Relaxed structures: GaAl2P3

Films of GaAl2P3 with (010) faces were cut to different thicknesses. Each has the bulk's composition, and bare surfaces. Indices refer to the conventional cell of the ordered crystal (Imm2). On the cubic axes of the simpler crystal in which Al and Ga aren't told apart, (010) is of the type {110}. The in-plane lattice was held at the bulk's, and all atoms relaxed.

The (010) surface of GaAl2P3 (Imm2), 5.8 Å film, relaxed in PBE (VASP):
6
Lattice="3.8947 0 0 0 5.5036 0 0 0 16.9004" pbc="T T F"
P 0 1.379 6.3
Al 1.947 2.545 6.853
Ga 0 0.233 8.45
P 1.947 4.303 8.45
Al 1.947 2.545 10.047
P 0 1.379 10.6

The (010) surface of GaAl2P3 (Imm2), 11.7 Å film, relaxed in PBE (VASP):
12
Lattice="3.8947 0 0 0 5.5036 0 0 0 22.7409" pbc="T T F"
P 0 1.324 6.297
Al 1.947 2.441 6.934
Ga 0 0.103 8.358
P 1.947 4.218 8.465
P 0 1.457 10.367
Al 1.947 2.841 10.431
Al 0 0.089 12.31
P 1.947 4.209 12.374
P 0 1.466 14.276
Ga 1.947 2.854 14.383
Al 0 5.193 15.807
P 1.947 4.075 16.444

The (010) surface of GaAl2P3 (Imm2), 17.5 Å film, relaxed in PBE (VASP):
18
Lattice="3.8947 0 0 0 5.5036 0 0 0 28.5814" pbc="T T F"
P 0 1.293 6.297
Al 1.947 2.413 6.928
Ga 0 0.077 8.361
P 1.947 4.191 8.457
P 0 1.424 10.376
Al 1.947 2.808 10.416
Al 0 0.062 12.333
P 1.947 4.192 12.347
P 0 1.424 14.291
Ga 1.947 2.806 14.291
Al 0 0.062 16.249
P 1.947 4.192 16.234
P 0 1.424 18.206
Al 1.947 2.808 18.166
P 1.947 4.191 20.125
Ga 0 0.077 20.221
Al 1.947 2.413 21.653
P 0 1.293 22.285
